Relaxed structures: Fe2Si

A uniaxial stress strained Fe2Si along [0001]. Positive strain is tensile. The atoms and the rest of the lattice relaxed, so that the only stress is the imposed one.

Fe2Si (P-3m1), -1.6% uniaxial strain along [0001], spin-polarized, relaxed in PBEsol (VASP):
{"group": "P-3m1", "cell": {"a": 3.899, "c": 4.701}, "sites": [["Fe", "1a", 0, 0, 0], ["Fe", "1b", 0, 0, 0.5], ["Fe", "2d", "1/3", "2/3", 0.177], ["Si", "2d", "1/3", "2/3", 0.6793]]}

Fe2Si (P-3m1), -1.6% uniaxial strain along [0001], spin-polarized, relaxed in LDA (our DFT code):
{"group": "P-3m1", "cell": {"a": 3.862, "c": 4.654}, "sites": [["Fe", "1a", 0, 0, 0], ["Fe", "1b", 0, 0, 0.5], ["Fe", "2d", "1/3", "2/3", 0.1775], ["Si", "2d", "1/3", "2/3", 0.6802]]}

Fe2Si (P-3m1), -0.8% uniaxial strain along [0001], spin-polarized, relaxed in PBEsol (VASP):
{"group": "P-3m1", "cell": {"a": 3.892, "c": 4.739}, "sites": [["Fe", "1a", 0, 0, 0], ["Fe", "1b", 0, 0, 0.5], ["Fe", "2d", "1/3", "2/3", 0.177], ["Si", "2d", "1/3", "2/3", 0.6795]]}

Fe2Si (P-3m1), -0.8% uniaxial strain along [0001], spin-polarized, relaxed in LDA (our DFT code):
{"group": "P-3m1", "cell": {"a": 3.855, "c": 4.692}, "sites": [["Fe", "1a", 0, 0, 0], ["Fe", "1b", 0, 0, 0.5], ["Fe", "2d", "1/3", "2/3", 0.1775], ["Si", "2d", "1/3", "2/3", 0.6803]]}

Fe2Si (P-3m1), +0.8% uniaxial strain along [0001], spin-polarized, relaxed in PBEsol (VASP):
{"group": "P-3m1", "cell": {"a": 3.877, "c": 4.816}, "sites": [["Fe", "1a", 0, 0, 0], ["Fe", "1b", 0, 0, 0.5], ["Fe", "2d", "1/3", "2/3", 0.177], ["Si", "2d", "1/3", "2/3", 0.6798]]}

Fe2Si (P-3m1), +0.8% uniaxial strain along [0001], spin-polarized, relaxed in LDA (our DFT code):
{"group": "P-3m1", "cell": {"a": 3.84, "c": 4.767}, "sites": [["Fe", "1a", 0, 0, 0], ["Fe", "1b", 0, 0, 0.5], ["Fe", "2d", "1/3", "2/3", 0.1774], ["Si", "2d", "1/3", "2/3", 0.6805]]}

Fe2Si (P-3m1), +1.6% uniaxial strain along [0001], spin-polarized, relaxed in PBEsol (VASP):
{"group": "P-3m1", "cell": {"a": 3.871, "c": 4.854}, "sites": [["Fe", "1a", 0, 0, 0], ["Fe", "1b", 0, 0, 0.5], ["Fe", "2d", "1/3", "2/3", 0.1769], ["Si", "2d", "1/3", "2/3", 0.6799]]}

Fe2Si (P-3m1), +1.6% uniaxial strain along [0001], spin-polarized, relaxed in LDA (our DFT code):
{"group": "P-3m1", "cell": {"a": 3.833, "c": 4.805}, "sites": [["Fe", "1a", 0, 0, 0], ["Fe", "1b", 0, 0, 0.5], ["Fe", "2d", "1/3", "2/3", 0.1773], ["Si", "2d", "1/3", "2/3", 0.6806]]}

Fe2Si (P-3m1), +1.6% uniaxial strain along [0001], other dimensions held, spin-polarized, relaxed in PBEsol (VASP):
{"group": "P-3m1", "cell": {"a": 3.885, "c": 4.854}, "sites": [["Fe", "1a", 0, 0, 0], ["Fe", "1b", 0, 0, 0.5], ["Fe", "2d", "1/3", "2/3", 0.1771], ["Si", "2d", "1/3", "2/3", 0.6802]]}

Fe2Si (P-3m1), +1.6% uniaxial strain along [0001], other dimensions held, spin-polarized, relaxed in LDA (our DFT code):
{"group": "P-3m1", "cell": {"a": 3.847, "c": 4.805}, "sites": [["Fe", "1a", 0, 0, 0], ["Fe", "1b", 0, 0, 0.5], ["Fe", "2d", "1/3", "2/3", 0.1774], ["Si", "2d", "1/3", "2/3", 0.6809]]}
